Crystal record: In2NiF4 (I4/mmm)

In2NiF4 was derived from In2CoF4 (I4/mmm; itself made from Tl2CoF4 by substitution) by replacing Co by Ni.

r2SCAN: meta-GGA DFT (our DFT code), gave the structure
HSE06: hybrid DFT (our DFT code), at the r2SCAN geometry
PBEsol: plane-wave DFT (our DFT code), relaxed for itself
PET-OMat-S: machine-learned potential, relaxed for itself

Computing times, on virtual CPUs of a shared Intel Xeon (Granite Rapids) server
Method | k-points | One run
r2SCAN (our DFT code) | 9×9×9 | 3.3 min on 2 CPUs
r2SCAN (VASP) | 9×9×9 | not given
PBEsol (our DFT code) | 9×9×9 | 2 min on 2 CPUs
r2SCAN+rVV10 (our DFT code) | 9×9×9 | 3.4 min on 1 CPU
HSE06 (our DFT code) | 5×5×5 | 3.7 min on 2 CPUs
PET-OMat-S | n/a | under 1 s on 1 CPU
One run is the wall time to compute the 7-atom cell from scratch, at fixed geometry with those k-points, plus any analysis of its bands, orbitals and charges, which differs between methods.

A machine-learned potential finds that this structure, once disturbed, distorts and gains at least 50 meV per atom. Bulk In2NiF4 was computed with parallel spins. At its relaxed geometry under PBEsol, the lower of two antiparallel starts ends about 170 meV per magnetic atom lower, so the moment, gap and stability given are not the ground state's.

Property | r2SCAN | HSE06 | PBEsol | PET-OMat-S
Band gap (eV) | 2.16 | 3.26 | 0.42 | n/a
Formation energy (eV/atom) | −1.928 | n/a | −1.557 | n/a
Spin moment per atom (μB) | 0.29 | 0.29 | 0.29 | n/a
Volume per atom (Å³) | 16.55 | n/a | 15.92 | 17.13
Harmonic-mean electron mass (m_e) | 0.590 | n/a | n/a | n/a
Harmonic-mean hole mass (m_e) | 1.32 | n/a | 2.03 | n/a

In r2SCAN the valence edge is mainly In s, F p and Ni d. In VASP, r2SCAN gives a harmonic-mean electron mass of 0.913 m_e.

At 0 K, PET-OMat-S finds it unstable, with imaginary vibration at the zone centre (down to 58i cm⁻¹).

The crystal is tetragonal (I4/mmm). Its primitive cell in extended XYZ format, in Å:
7
Lattice="-4.0021 0 0 0 4.0021 0 2.001 -2.001 -7.2353" pbc="T T T"
F -2.001 2.001 -5.26
F 0 0 -1.975
F 0 2.001 0
F -2.001 0 0
Ni 0 0 0
In -2.001 2.001 -2.124
In 0 0 -5.111